Relaxed structures: Ba3OS2

In Ba3OS2, every S atom was replaced by Se or Te. Each began in the structure of Ba3OS2, and the atoms and the lattice relaxed within its symmetry.

Ba3OS2 (P-3m1), relaxed in OFR2 (VASP):
{"group": "P-3m1", "cell": {"a": 4.261, "c": 10.539}, "sites": [["Ba", "1a", 0, 0, 0], ["Ba", "2d", "1/3", "2/3", 0.3623], ["O", "1b", 0, 0, 0.5], ["S", "2d", "1/3", "2/3", 0.8187]]}

Ba3OSe2 (P-3m1), relaxed in PBEsol (Quantum ESPRESSO):
{"group": "P-3m1", "cell": {"a": 4.351, "c": 10.868}, "sites": [["Ba", "1a", 0, 0, 0], ["Ba", "2d", "1/3", "2/3", 0.3682], ["O", "1b", 0, 0, 0.5], ["Se", "2d", "1/3", "2/3", 0.8159]]}

Ba3OSe2 (P-3m1), relaxed in OFR2 (VASP):
{"group": "P-3m1", "cell": {"a": 4.35, "c": 10.823}, "sites": [["Ba", "1a", 0, 0, 0], ["Ba", "2d", "1/3", "2/3", 0.3687], ["O", "1b", 0, 0, 0.5], ["Se", "2d", "1/3", "2/3", 0.8155]]}

Ba3OTe2 (P-3m1), unstable to distortion according to a learned potential, relaxed in PBEsol (Quantum ESPRESSO):
{"group": "P-3m1", "cell": {"a": 4.5, "c": 11.47}, "sites": [["Ba", "1a", 0, 0, 0], ["Ba", "2d", "1/3", "2/3", 0.3793], ["O", "1b", 0, 0, 0.5], ["Te", "2d", "1/3", "2/3", 0.8104]]}

Ba3OTe2 (P-3m1), unstable to distortion according to a learned potential, relaxed in OFR2 (VASP):
{"group": "P-3m1", "cell": {"a": 4.506, "c": 11.41}, "sites": [["Ba", "1a", 0, 0, 0], ["Ba", "2d", "1/3", "2/3", 0.3799], ["O", "1b", 0, 0, 0.5], ["Te", "2d", "1/3", "2/3", 0.8098]]}

Ba3OSe2 (P-3m1), held on the lattice of Ba3OS2, relaxed in PBEsol (Quantum ESPRESSO):
{"group": "P-3m1", "cell": {"a": 4.266, "c": 10.577}, "sites": [["Ba", "1a", 0, 0, 0], ["Ba", "2d", "1/3", "2/3", 0.371], ["O", "1b", 0, 0, 0.5], ["Se", "2d", "1/3", "2/3", 0.8146]]}

Ba3OSe2 (P-3m1), held on the lattice of Ba3OS2, relaxed in OFR2 (VASP):
{"group": "P-3m1", "cell": {"a": 4.261, "c": 10.54}, "sites": [["Ba", "1a", 0, 0, 0], ["Ba", "2d", "1/3", "2/3", 0.3716], ["O", "1b", 0, 0, 0.5], ["Se", "2d", "1/3", "2/3", 0.8141]]}
